Relaxed structures from a DFT study of H on O's site in HfO2 (Pca21)

They can include metastable forms and reference structures, such as a clean host or a free molecule. Learned potentials proposed many of the starting structures, and made any amorphous part.

A periodic cell (HHf32O63, net moment 1 μB), relaxed in HSE06:
96
Lattice="10.4923 0 0 5.2462 -10.0601 0 5.2462 0 -10.1175" pbc="T T T"
Hf 10.664 -8.88 -10.095
Hf 15.908 -8.869 -10.112
Hf 13.288 -6.196 -10.095
Hf 10.658 -3.833 -10.115
Hf 13.271 -1.183 -10.096
O 14.519 -9.864 -8.861
O 17.146 -5.216 -8.865
O 9.268 -4.806 -8.852
O 14.523 -4.847 -8.858
O 6.652 -0.195 -8.851
O 11.905 -0.15 -8.854
O 19.769 -9.874 -8.843
O 11.889 -5.232 -8.781
O 11.221 -2.768 -8.405
O 11.201 -7.89 -8.294
O 16.455 -7.872 -8.303
O 8.598 -7.176 -8.297
O 13.832 -7.212 -8.309
O 5.951 -2.863 -8.314
O 8.568 -2.162 -8.308
O 13.807 -2.175 -8.293
Hf 12.935 -8.884 -7.588
Hf 18.203 -8.873 -7.587
Hf 10.317 -6.165 -7.57
Hf 15.559 -6.194 -7.59
Hf 7.693 -3.85 -7.589
Hf 5.073 -1.179 -7.586
Hf 10.316 -1.149 -7.605
Hf 12.892 -3.836 -7.541
O 9.092 -9.866 -6.319
O 14.336 -9.859 -6.324
H 11.816 -5.386 -6.295
O 6.452 -5.216 -6.323
O 9.075 -4.856 -6.304
O 14.296 -4.867 -6.31
O 6.459 -0.198 -6.32
O 11.723 -0.212 -6.326
O 7.187 -7.907 -5.771
O 12.43 -7.916 -5.756
O 15.069 -7.214 -5.771
O 7.165 -2.862 -5.775
O 4.529 -2.183 -5.787
O 9.782 -2.15 -5.791
O 9.832 -7.159 -5.747
O 12.41 -2.923 -5.743
Hf 10.667 -8.883 -5.05
Hf 15.925 -8.91 -5.051
Hf 10.621 -3.839 -5.092
Hf 8.037 -1.165 -5.059
Hf 13.291 -1.179 -5.054
Hf 13.349 -6.262 -5.022
Hf 8.032 -6.213 -5.041
Hf 5.414 -3.858 -5.049
O 11.889 -5.218 -3.889
O 9.276 -9.882 -3.8
O 14.526 -9.873 -3.789
O 6.653 -5.226 -3.781
O 14.537 -4.854 -3.782
O 9.261 -4.843 -3.792
O 6.654 -0.191 -3.789
O 11.906 -0.196 -3.791
O 5.949 -2.861 -3.256
O 11.193 -2.855 -3.253
O 3.331 -2.18 -3.26
O 8.574 -2.171 -3.257
O 5.952 -7.893 -3.246
O 11.202 -7.893 -3.239
O 8.574 -7.211 -3.248
O 13.831 -7.207 -3.213
Hf 12.929 -3.863 -2.557
Hf 7.693 -8.889 -2.516
Hf 12.941 -8.901 -2.508
Hf 5.091 -6.204 -2.501
Hf 10.313 -6.203 -2.543
Hf 7.701 -3.853 -2.529
Hf 5.072 -1.175 -2.527
Hf 10.318 -1.182 -2.515
O 9.077 -9.873 -1.267
O 11.708 -5.223 -1.301
O 3.831 -4.838 -1.27
O 9.081 -4.839 -1.266
O 1.207 -0.186 -1.259
O 6.449 -0.185 -1.259
O 14.319 -9.877 -1.25
O 6.465 -5.219 -1.231
O 7.164 -7.887 -0.713
O 12.414 -7.885 -0.709
O 4.547 -7.193 -0.701
O 9.782 -7.19 -0.725
O 1.911 -2.864 -0.736
O 7.162 -2.853 -0.745
O 4.526 -2.172 -0.737
O 9.779 -2.172 -0.711
Hf 13.293 -6.192 -0.001
Hf 10.657 -3.865 -0.006
Hf 2.783 -1.179 -0.004

A periodic cell (HHf32O63, charge -1), relaxed in HSE06:
96
Lattice="10.4923 0 0 5.2462 -10.0601 0 5.2462 0 -10.1175" pbc="T T T"
Hf 10.663 -8.887 -10.076
Hf 15.921 -8.874 -10.098
Hf 13.298 -6.204 -10.105
Hf 18.559 -6.204 -10.092
Hf 15.907 -3.873 -10.107
Hf 8.039 -1.183 -10.111
Hf 13.255 -1.224 -10.054
O 17.169 -5.213 -8.851
O 14.536 -4.869 -8.869
O 14.543 -9.879 -8.849
O 19.791 -9.887 -8.826
O 11.906 -5.236 -8.816
O 9.302 -4.799 -8.841
O 6.67 -0.19 -8.842
O 11.941 -0.108 -8.844
O 11.298 -2.663 -8.549
O 11.209 -7.876 -8.28
O 16.468 -7.862 -8.296
O 8.619 -7.176 -8.282
O 13.838 -7.22 -8.31
O 5.969 -2.87 -8.3
O 8.587 -2.176 -8.312
O 13.835 -2.196 -8.261
Hf 12.937 -8.879 -7.573
Hf 18.228 -8.861 -7.577
Hf 15.566 -6.193 -7.585
Hf 7.715 -3.863 -7.576
Hf 5.078 -1.196 -7.569
Hf 10.331 -1.167 -7.592
Hf 10.385 -6.115 -7.512
Hf 12.828 -3.879 -7.504
H 10.974 -4.195 -7.019
O 9.095 -9.872 -6.308
O 14.341 -9.863 -6.314
O 6.45 -5.227 -6.32
O 9.026 -4.917 -6.288
O 14.332 -4.838 -6.33
O 6.471 -0.206 -6.312
O 11.72 -0.211 -6.317
O 7.172 -7.92 -5.761
O 15.049 -7.21 -5.777
O 7.163 -2.873 -5.772
O 4.545 -2.168 -5.754
O 9.777 -2.185 -5.82
O 12.427 -7.922 -5.748
O 9.812 -7.201 -5.72
O 12.418 -2.897 -5.726
Hf 15.907 -8.905 -5.051
Hf 13.295 -6.204 -5.079
Hf 5.41 -3.869 -5.057
Hf 10.68 -3.934 -5.121
Hf 8.059 -1.188 -5.059
Hf 10.678 -8.894 -5.038
Hf 8.024 -6.241 -5.026
Hf 13.292 -1.171 -5.042
O 9.278 -9.882 -3.787
O 14.534 -9.886 -3.777
O 6.637 -5.237 -3.791
O 11.892 -5.232 -3.827
O 9.27 -4.864 -3.795
O 14.516 -4.848 -3.793
O 6.669 -0.205 -3.778
O 11.903 -0.198 -3.782
O 5.95 -2.873 -3.258
O 8.585 -2.188 -3.264
O 5.949 -7.896 -3.245
O 11.194 -7.915 -3.216
O 8.568 -7.215 -3.216
O 13.811 -7.209 -3.206
O 11.197 -2.872 -3.235
O 3.327 -2.175 -3.248
Hf 7.708 -3.875 -2.552
Hf 7.69 -8.899 -2.505
Hf 12.952 -8.903 -2.497
Hf 5.061 -6.215 -2.52
Hf 10.325 -6.21 -2.531
Hf 12.927 -3.861 -2.538
Hf 5.082 -1.181 -2.527
Hf 10.316 -1.203 -2.503
O 9.074 -9.879 -1.257
O 6.467 -5.236 -1.254
O 11.707 -5.225 -1.272
O 3.833 -4.852 -1.264
O 9.085 -4.848 -1.272
O 14.303 -9.905 -1.23
O 1.2 -0.192 -1.249
O 6.437 -0.192 -1.242
O 7.178 -2.864 -0.797
O 4.518 -2.188 -0.76
O 7.168 -7.902 -0.699
O 12.422 -7.885 -0.695
O 4.551 -7.211 -0.708
O 9.792 -7.197 -0.713
O 1.914 -2.863 -0.72
O 9.782 -2.185 -0.692
Hf 5.427 -3.839 -0.024

A periodic cell (HHf32O63, charge -2, net moment 1 μB), relaxed in HSE06:
96
Lattice="10.4923 0 0 5.2462 -10.0601 0 5.2462 0 -10.1175" pbc="T T T"
Hf 10.654 -8.862 -10.062
Hf 15.889 -8.849 -10.091
Hf 18.567 -6.207 -10.062
Hf 15.89 -3.873 -10.109
Hf 8.024 -1.177 -10.105
Hf 13.245 -1.219 -10.047
O 14.542 -9.901 -8.853
O 11.878 -5.186 -8.94
O 17.148 -5.207 -8.863
O 14.514 -4.891 -8.863
O 19.781 -9.879 -8.825
O 9.289 -4.786 -8.828
O 6.661 -0.178 -8.838
O 11.923 -0.113 -8.841
O 13.895 -7.309 -8.451
O 11.241 -2.728 -8.469
O 11.228 -7.866 -8.286
O 16.469 -7.844 -8.302
O 8.615 -7.173 -8.282
O 5.939 -2.871 -8.294
O 8.553 -2.162 -8.299
O 13.796 -2.184 -8.259
Hf 12.924 -8.863 -7.575
Hf 18.218 -8.838 -7.585
Hf 15.53 -6.192 -7.582
Hf 7.707 -3.867 -7.59
Hf 5.044 -1.203 -7.566
Hf 10.324 -1.175 -7.594
Hf 12.817 -3.942 -7.488
Hf 10.486 -6.055 -7.435
H 12.535 -5.99 -6.968
O 9.075 -9.85 -6.305
O 14.324 -9.85 -6.318
O 6.459 -5.233 -6.34
O 9.05 -4.858 -6.297
O 14.376 -4.746 -6.287
O 6.453 -0.219 -6.316
O 11.701 -0.196 -6.316
O 7.156 -7.903 -5.765
O 15.011 -7.202 -5.811
O 7.153 -2.869 -5.771
O 9.753 -2.152 -5.815
O 12.408 -7.969 -5.702
O 9.821 -7.18 -5.7
O 12.389 -2.874 -5.726
O 4.539 -2.128 -5.732
Hf 15.884 -8.894 -5.062
Hf 8.025 -6.215 -5.055
Hf 13.241 -6.188 -5.111
Hf 5.402 -3.858 -5.066
Hf 10.635 -3.876 -5.113
Hf 8.032 -1.168 -5.064
Hf 10.655 -8.904 -5.037
Hf 13.267 -1.169 -5.045
O 9.252 -9.87 -3.776
O 14.51 -9.872 -3.782
O 6.615 -5.225 -3.824
O 11.868 -5.208 -3.834
O 9.232 -4.849 -3.796
O 14.487 -4.837 -3.788
O 6.641 -0.2 -3.772
O 11.876 -0.186 -3.784
O 5.923 -7.883 -3.268
O 8.559 -2.173 -3.263
O 11.168 -7.906 -3.215
O 8.537 -7.2 -3.236
O 13.789 -7.21 -3.238
O 5.922 -2.861 -3.247
O 11.184 -2.85 -3.192
O 3.301 -2.161 -3.236
Hf 10.307 -6.193 -2.555
Hf 7.675 -3.864 -2.559
Hf 7.665 -8.884 -2.516
Hf 12.927 -8.884 -2.497
Hf 5.028 -6.206 -2.544
Hf 12.903 -3.858 -2.537
Hf 5.054 -1.172 -2.513
Hf 10.287 -1.186 -2.497
O 9.038 -9.864 -1.254
O 6.443 -5.22 -1.313
O 11.684 -5.216 -1.281
O 3.815 -4.846 -1.255
O 9.066 -4.826 -1.273
O 14.274 -9.897 -1.229
O 1.172 -0.179 -1.243
O 6.4 -0.166 -1.237
O 9.785 -7.193 -0.773
O 7.15 -2.844 -0.788
O 7.139 -7.883 -0.733
O 12.411 -7.874 -0.69
O 4.534 -7.211 -0.733
O 1.902 -2.866 -0.696
O 4.505 -2.169 -0.741
O 9.769 -2.174 -0.683
Hf 8.038 -6.2 -0.017
Hf 5.409 -3.853 -0.023

A periodic cell (HHf32O63, charge -3), relaxed in HSE06:
96
Lattice="10.4923 0 0 5.2462 -10.0601 0 5.2462 0 -10.1175" pbc="T T T"
Hf 10.673 -8.891 -10.064
Hf 18.566 -6.207 -10.073
Hf 15.917 -3.883 -10.108
Hf 8.038 -1.182 -10.052
Hf 15.838 -8.77 -9.981
Hf 13.225 -1.25 -9.995
O 14.641 -10.036 -8.859
O 11.898 -5.236 -8.921
O 17.182 -5.177 -8.903
O 14.482 -4.904 -8.872
O 19.825 -9.888 -8.803
O 9.325 -4.802 -8.843
O 6.717 -0.126 -8.811
O 11.985 -0.073 -8.808
O 14.087 -7.537 -8.741
O 11.364 -2.652 -8.603
O 11.243 -7.838 -8.285
O 8.649 -7.171 -8.276
O 5.978 -2.851 -8.313
O 8.605 -2.231 -8.286
O 16.505 -7.827 -8.216
O 13.87 -2.212 -8.237
Hf 18.243 -8.835 -7.559
Hf 7.703 -3.905 -7.589
Hf 5.104 -1.186 -7.551
Hf 10.372 -1.218 -7.582
Hf 12.948 -8.68 -7.465
Hf 15.362 -6.238 -7.499
Hf 10.451 -6.088 -7.493
Hf 12.873 -3.983 -7.513
H 10.962 -4.155 -7.076
O 6.46 -5.262 -6.351
O 9.103 -9.858 -6.288
O 14.357 -9.842 -6.321
O 9.052 -4.905 -6.304
O 14.436 -4.664 -6.275
O 6.487 -0.197 -6.293
O 11.736 -0.226 -6.302
O 7.175 -2.873 -5.776
O 12.417 -2.877 -5.755
O 9.775 -2.162 -5.792
O 7.189 -7.946 -5.723
O 9.839 -7.197 -5.722
O 15.055 -7.228 -5.708
O 4.589 -2.104 -5.709
O 12.414 -7.991 -5.59
Hf 13.261 -6.178 -5.176
Hf 8.016 -6.233 -5.065
Hf 5.435 -3.862 -5.056
Hf 10.694 -3.915 -5.127
Hf 8.056 -1.16 -5.068
Hf 10.658 -8.921 -5.003
Hf 15.914 -8.942 -5.038
Hf 13.3 -1.19 -5.042
O 11.881 -5.217 -3.857
O 14.522 -9.89 -3.763
O 6.628 -5.238 -3.826
O 14.503 -4.854 -3.79
O 9.245 -4.842 -3.829
O 11.896 -0.214 -3.769
O 9.26 -9.881 -3.75
O 6.652 -0.224 -3.739
O 5.93 -7.911 -3.251
O 8.541 -7.205 -3.257
O 8.57 -2.183 -3.27
O 11.163 -7.921 -3.201
O 13.784 -7.226 -3.158
O 5.931 -2.866 -3.234
O 11.185 -2.869 -3.229
O 3.313 -2.178 -3.244
Hf 10.325 -6.189 -2.598
Hf 7.687 -3.867 -2.58
Hf 7.676 -8.896 -2.511
Hf 5.015 -6.242 -2.546
Hf 12.924 -3.871 -2.546
Hf 5.066 -1.17 -2.473
Hf 10.287 -1.211 -2.482
Hf 12.905 -8.893 -2.447
O 6.456 -5.23 -1.316
O 11.69 -5.214 -1.308
O 3.822 -4.86 -1.261
O 9.083 -4.826 -1.298
O 8.997 -9.885 -1.227
O 14.253 -9.926 -1.202
O 1.156 -0.188 -1.233
O 6.352 -0.146 -1.183
O 9.801 -7.186 -0.873
O 7.125 -7.874 -0.767
O 7.171 -2.848 -0.832
O 4.496 -2.214 -0.758
O 4.548 -7.223 -0.705
O 1.901 -2.859 -0.721
O 9.771 -2.192 -0.677
O 12.4 -7.871 -0.644
Hf 8.068 -6.216 -0.078
Hf 5.437 -3.861 -0.048

A periodic cell (HHf32O63, charge -3, net moment 2 μB), relaxed in HSE06:
96
Lattice="10.4923 0 0 5.2462 -10.0601 0 5.2462 0 -10.1175" pbc="T T T"
Hf 10.664 -8.885 -10.065
Hf 15.908 -8.858 -10.066
Hf 18.575 -6.214 -10.062
Hf 15.911 -3.881 -10.095
Hf 8.054 -1.195 -10.091
Hf 13.256 -1.246 -10.023
O 11.908 -5.224 -8.885
O 17.169 -5.209 -8.853
O 14.522 -4.891 -8.868
O 14.582 -9.932 -8.834
O 19.811 -9.888 -8.815
O 9.31 -4.79 -8.833
O 6.693 -0.187 -8.834
O 11.973 -0.093 -8.832
O 11.323 -2.658 -8.573
O 13.892 -7.324 -8.46
O 11.224 -7.887 -8.283
O 16.474 -7.841 -8.291
O 8.62 -7.181 -8.284
O 5.974 -2.87 -8.295
O 8.593 -2.192 -8.303
O 13.872 -2.202 -8.267
Hf 12.932 -8.859 -7.56
Hf 18.227 -8.836 -7.564
Hf 15.512 -6.19 -7.554
Hf 7.727 -3.888 -7.579
Hf 5.075 -1.208 -7.552
Hf 10.358 -1.208 -7.56
Hf 12.862 -3.951 -7.486
Hf 10.456 -6.098 -7.43
H 10.971 -4.195 -7.064
O 9.084 -9.866 -6.304
O 14.331 -9.851 -6.3
O 6.478 -5.251 -6.325
O 9.017 -4.893 -6.29
O 14.458 -4.684 -6.311
O 6.484 -0.218 -6.307
O 11.694 -0.153 -6.316
O 7.142 -7.902 -5.75
O 12.379 -7.914 -5.754
O 15.006 -7.195 -5.802
O 7.164 -2.873 -5.774
O 12.374 -2.747 -5.832
O 9.765 -2.186 -5.824
O 9.757 -7.258 -5.715
O 4.576 -2.111 -5.707
Hf 13.232 -6.115 -5.17
Hf 10.751 -3.992 -5.154
Hf 15.882 -8.884 -5.052
Hf 5.431 -3.859 -5.059
Hf 8.074 -1.197 -5.06
Hf 10.682 -8.91 -5.033
Hf 8.03 -6.227 -5.041
Hf 13.282 -1.159 -5.045
O 9.27 -9.863 -3.761
O 14.532 -9.893 -3.768
O 11.874 -5.276 -3.771
O 6.618 -5.238 -3.807
O 9.255 -4.863 -3.796
O 14.489 -4.83 -3.794
O 6.667 -0.219 -3.765
O 11.89 -0.194 -3.78
O 5.941 -7.894 -3.251
O 8.583 -2.191 -3.256
O 11.178 -7.93 -3.212
O 8.546 -7.209 -3.211
O 13.814 -7.235 -3.204
O 5.947 -2.869 -3.234
O 11.215 -2.877 -3.223
O 3.316 -2.17 -3.245
Hf 7.704 -3.885 -2.562
Hf 7.681 -8.898 -2.507
Hf 12.943 -8.896 -2.486
Hf 5.02 -6.221 -2.546
Hf 10.324 -6.203 -2.55
Hf 12.921 -3.87 -2.534
Hf 5.073 -1.179 -2.515
Hf 10.313 -1.216 -2.502
O 6.461 -5.243 -1.293
O 11.699 -5.224 -1.256
O 3.831 -4.864 -1.256
O 9.087 -4.842 -1.272
O 9.05 -9.883 -1.238
O 14.285 -9.921 -1.219
O 1.187 -0.199 -1.241
O 6.405 -0.184 -1.221
O 9.8 -7.207 -0.758
O 7.188 -2.866 -0.807
O 4.519 -2.203 -0.761
O 7.154 -7.904 -0.722
O 12.423 -7.883 -0.684
O 4.551 -7.223 -0.717
O 1.921 -2.871 -0.702
O 9.792 -2.194 -0.692
Hf 8.051 -6.216 -0.017
Hf 5.444 -3.865 -0.023

A periodic cell (HHf32O63, charge +1), relaxed in DD-RSH-CAM:
96
Lattice="10.4923 0 0 5.2462 -10.0601 0 5.2462 0 -10.1175" pbc="T T T"
Hf 10.664 -8.89 -10.11
Hf 15.901 -8.881 -10.101
Hf 13.285 -6.204 -10.083
Hf 10.649 -3.842 -10.083
Hf 8.033 -1.185 -10.112
Hf 13.285 -1.165 -10.109
O 14.524 -9.883 -8.855
O 17.147 -5.212 -8.862
O 9.266 -4.855 -8.855
O 11.901 -0.181 -8.851
O 19.777 -9.879 -8.849
O 14.536 -4.84 -8.843
O 6.664 -0.182 -8.849
O 11.904 -5.227 -8.744
O 11.205 -7.889 -8.325
O 16.457 -7.882 -8.309
O 8.582 -7.206 -8.315
O 13.849 -7.223 -8.329
O 11.207 -2.85 -8.298
O 5.965 -2.844 -8.332
O 8.589 -2.186 -8.318
O 13.836 -2.166 -8.322
Hf 12.949 -8.883 -7.585
Hf 18.19 -8.9 -7.577
Hf 10.266 -6.242 -7.615
Hf 15.56 -6.209 -7.572
Hf 7.685 -3.85 -7.58
Hf 12.977 -3.806 -7.594
Hf 5.093 -1.162 -7.584
Hf 10.315 -1.161 -7.585
O 9.083 -9.887 -6.318
O 14.32 -9.869 -6.322
O 6.43 -5.194 -6.312
H 11.572 -5.127 -6.344
O 14.213 -4.921 -6.315
O 9.096 -4.839 -6.319
O 6.453 -0.158 -6.314
O 11.713 -0.198 -6.321
O 7.176 -7.889 -5.784
O 12.379 -7.813 -5.828
O 9.8 -7.176 -5.796
O 15.06 -7.231 -5.771
O 12.379 -2.913 -5.786
O 7.153 -2.84 -5.788
O 4.51 -2.216 -5.82
O 9.776 -2.147 -5.775
Hf 13.289 -1.19 -5.055
Hf 10.655 -8.876 -5.047
Hf 15.93 -8.909 -5.037
Hf 13.368 -6.289 -4.961
Hf 8.036 -6.203 -5.039
Hf 5.422 -3.847 -5.023
Hf 10.61 -3.805 -5.016
Hf 8.033 -1.159 -5.043
O 11.917 -5.2 -3.904
O 9.289 -9.898 -3.802
O 14.534 -9.882 -3.787
O 6.685 -5.208 -3.762
O 9.283 -4.852 -3.777
O 14.57 -4.876 -3.773
O 6.659 -0.169 -3.791
O 11.919 -0.193 -3.79
O 5.976 -7.888 -3.251
O 11.235 -7.868 -3.274
O 8.602 -7.227 -3.279
O 11.201 -2.857 -3.252
O 5.972 -2.846 -3.258
O 3.35 -2.201 -3.28
O 8.588 -2.182 -3.259
O 13.867 -7.226 -3.214
Hf 7.707 -8.891 -2.516
Hf 12.943 -8.907 -2.501
Hf 5.123 -6.207 -2.477
Hf 10.316 -6.215 -2.525
Hf 12.956 -3.869 -2.542
Hf 7.712 -3.846 -2.494
Hf 5.077 -1.174 -2.516
Hf 10.326 -1.17 -2.511
O 9.078 -9.892 -1.266
O 14.328 -9.882 -1.26
O 11.708 -5.215 -1.306
O 3.831 -4.852 -1.266
O 9.08 -4.858 -1.252
O 1.213 -0.18 -1.261
O 6.455 -0.179 -1.262
O 6.459 -5.202 -1.206
O 7.154 -7.873 -0.733
O 12.396 -7.886 -0.725
O 4.537 -7.202 -0.702
O 9.77 -7.209 -0.738
O 1.911 -2.86 -0.749
O 7.153 -2.85 -0.706
O 4.533 -2.183 -0.728
O 9.773 -2.181 -0.732
Hf 13.274 -6.197 -0.01
Hf 10.665 -3.858 -0.004

A periodic cell (HHf32O63, net moment 1 μB), relaxed in DD-RSH-CAM:
96
Lattice="10.4923 0 0 5.2462 -10.0601 0 5.2462 0 -10.1175" pbc="T T T"
Hf 10.662 -8.879 -10.088
Hf 15.906 -8.867 -10.104
Hf 13.286 -6.199 -10.088
Hf 18.534 -6.194 -10.114
Hf 10.655 -3.829 -10.108
Hf 8.027 -1.18 -10.115
Hf 13.268 -1.185 -10.09
O 14.528 -9.875 -8.858
O 17.153 -5.204 -8.862
O 14.533 -4.86 -8.858
O 9.273 -4.817 -8.853
O 11.913 -0.139 -8.852
O 19.777 -9.884 -8.841
O 11.894 -5.221 -8.779
O 6.66 -0.183 -8.848
O 11.232 -2.757 -8.416
O 11.211 -7.882 -8.305
O 16.464 -7.864 -8.312
O 8.603 -7.186 -8.31
O 13.842 -7.221 -8.318
O 5.96 -2.853 -8.323
O 8.578 -2.171 -8.318
O 13.817 -2.181 -8.304
Hf 12.938 -8.882 -7.579
Hf 18.205 -8.873 -7.58
Hf 10.313 -6.171 -7.572
Hf 15.561 -6.197 -7.582
Hf 7.695 -3.848 -7.583
Hf 5.076 -1.18 -7.578
Hf 10.317 -1.152 -7.597
Hf 12.898 -3.831 -7.538
O 9.084 -9.877 -6.317
O 14.328 -9.87 -6.322
H 11.807 -5.384 -6.288
O 6.444 -5.204 -6.32
O 9.068 -4.867 -6.302
O 14.288 -4.879 -6.308
O 6.452 -0.186 -6.318
O 11.715 -0.201 -6.323
O 7.176 -7.897 -5.781
O 12.424 -7.909 -5.763
O 9.819 -7.173 -5.761
O 15.059 -7.223 -5.779
O 7.155 -2.852 -5.785
O 12.401 -2.913 -5.752
O 4.52 -2.192 -5.796
O 9.771 -2.157 -5.8
Hf 10.617 -3.834 -5.08
Hf 8.035 -1.166 -5.052
Hf 10.666 -8.88 -5.044
Hf 15.923 -8.908 -5.043
Hf 13.35 -6.266 -5.01
Hf 8.031 -6.216 -5.034
Hf 5.412 -3.855 -5.042
Hf 13.289 -1.179 -5.047
O 11.9 -5.205 -3.882
O 9.286 -9.893 -3.798
O 14.535 -9.885 -3.787
O 6.662 -5.215 -3.779
O 9.269 -4.855 -3.788
O 14.547 -4.866 -3.778
O 6.662 -0.18 -3.786
O 11.915 -0.183 -3.789
O 5.963 -7.884 -3.255
O 8.585 -7.221 -3.258
O 5.959 -2.852 -3.265
O 11.204 -2.843 -3.26
O 3.341 -2.189 -3.27
O 8.584 -2.181 -3.267
O 11.212 -7.883 -3.248
O 13.843 -7.218 -3.22
Hf 7.695 -8.887 -2.509
Hf 12.942 -8.899 -2.5
Hf 5.095 -6.206 -2.492
Hf 10.314 -6.206 -2.534
Hf 7.704 -3.851 -2.522
Hf 12.932 -3.86 -2.549
Hf 5.075 -1.176 -2.52
Hf 10.319 -1.183 -2.507
O 9.068 -9.884 -1.265
O 11.698 -5.21 -1.298
O 3.823 -4.85 -1.269
O 9.073 -4.85 -1.262
O 1.199 -0.174 -1.257
O 6.44 -0.173 -1.257
O 14.31 -9.889 -1.248
O 6.457 -5.207 -1.228
O 7.152 -2.843 -0.755
O 7.154 -7.877 -0.723
O 12.403 -7.876 -0.719
O 4.537 -7.202 -0.709
O 9.772 -7.2 -0.734
O 1.902 -2.854 -0.745
O 4.516 -2.18 -0.746
O 9.769 -2.181 -0.72
Hf 10.655 -3.862 0.001

A periodic cell (HHf32O63, charge -1), relaxed in DD-RSH-CAM:
96
Lattice="10.4923 0 0 5.2462 -10.0601 0 5.2462 0 -10.1175" pbc="T T T"
Hf 10.663 -8.884 -10.07
Hf 15.921 -8.871 -10.091
Hf 13.297 -6.207 -10.098
Hf 18.556 -6.206 -10.087
Hf 15.907 -3.87 -10.1
Hf 8.038 -1.185 -10.104
Hf 13.255 -1.226 -10.048
O 14.545 -4.881 -8.868
O 14.551 -9.889 -8.847
O 19.798 -9.897 -8.825
O 11.912 -5.226 -8.815
O 17.176 -5.204 -8.85
O 9.305 -4.809 -8.842
O 6.677 -0.18 -8.84
O 11.948 -0.101 -8.843
O 11.306 -2.655 -8.554
O 11.218 -7.868 -8.289
O 16.476 -7.854 -8.305
O 8.624 -7.187 -8.294
O 13.846 -7.23 -8.318
O 5.977 -2.861 -8.309
O 8.595 -2.185 -8.321
O 13.844 -2.204 -8.271
Hf 12.938 -8.876 -7.565
Hf 18.227 -8.86 -7.571
Hf 15.567 -6.196 -7.578
Hf 7.716 -3.861 -7.57
Hf 5.078 -1.198 -7.562
Hf 10.331 -1.171 -7.584
Hf 10.381 -6.12 -7.512
Hf 12.832 -3.874 -7.5
H 10.968 -4.19 -7.019
O 9.087 -9.883 -6.307
O 14.334 -9.873 -6.312
O 6.444 -5.217 -6.319
O 9.021 -4.926 -6.288
O 14.326 -4.848 -6.327
O 6.463 -0.197 -6.311
O 11.712 -0.202 -6.315
O 7.163 -7.91 -5.77
O 12.421 -7.916 -5.754
O 15.041 -7.219 -5.785
O 7.155 -2.864 -5.781
O 4.536 -2.177 -5.763
O 9.767 -2.19 -5.826
O 9.802 -7.213 -5.733
O 12.411 -2.887 -5.735
Hf 13.296 -6.208 -5.068
Hf 5.41 -3.866 -5.051
Hf 10.679 -3.927 -5.112
Hf 8.057 -1.189 -5.053
Hf 10.677 -8.891 -5.033
Hf 15.907 -8.903 -5.044
Hf 8.025 -6.243 -5.021
Hf 13.292 -1.174 -5.035
O 9.286 -9.892 -3.785
O 14.541 -9.896 -3.775
O 6.646 -5.228 -3.789
O 11.901 -5.221 -3.821
O 9.277 -4.873 -3.793
O 14.525 -4.858 -3.79
O 6.675 -0.195 -3.776
O 11.911 -0.187 -3.78
O 5.958 -7.887 -3.254
O 5.958 -2.864 -3.266
O 3.336 -2.183 -3.257
O 8.593 -2.196 -3.272
O 11.202 -7.905 -3.225
O 8.576 -7.224 -3.225
O 13.821 -7.218 -3.211
O 11.206 -2.862 -3.241
Hf 7.691 -8.896 -2.498
Hf 12.952 -8.901 -2.49
Hf 5.063 -6.217 -2.512
Hf 10.325 -6.212 -2.523
Hf 7.709 -3.872 -2.544
Hf 12.929 -3.857 -2.53
Hf 5.083 -1.183 -2.521
Hf 10.317 -1.205 -2.496
O 9.066 -9.889 -1.255
O 6.46 -5.225 -1.251
O 11.699 -5.214 -1.27
O 3.827 -4.862 -1.262
O 9.078 -4.858 -1.27
O 14.295 -9.914 -1.228
O 1.193 -0.182 -1.247
O 6.428 -0.182 -1.24
O 7.169 -2.854 -0.804
O 4.51 -2.197 -0.768
O 7.16 -7.893 -0.708
O 12.413 -7.877 -0.704
O 4.542 -7.22 -0.715
O 9.783 -7.206 -0.722
O 1.906 -2.853 -0.728
O 9.774 -2.194 -0.701
Hf 5.425 -3.835 -0.016
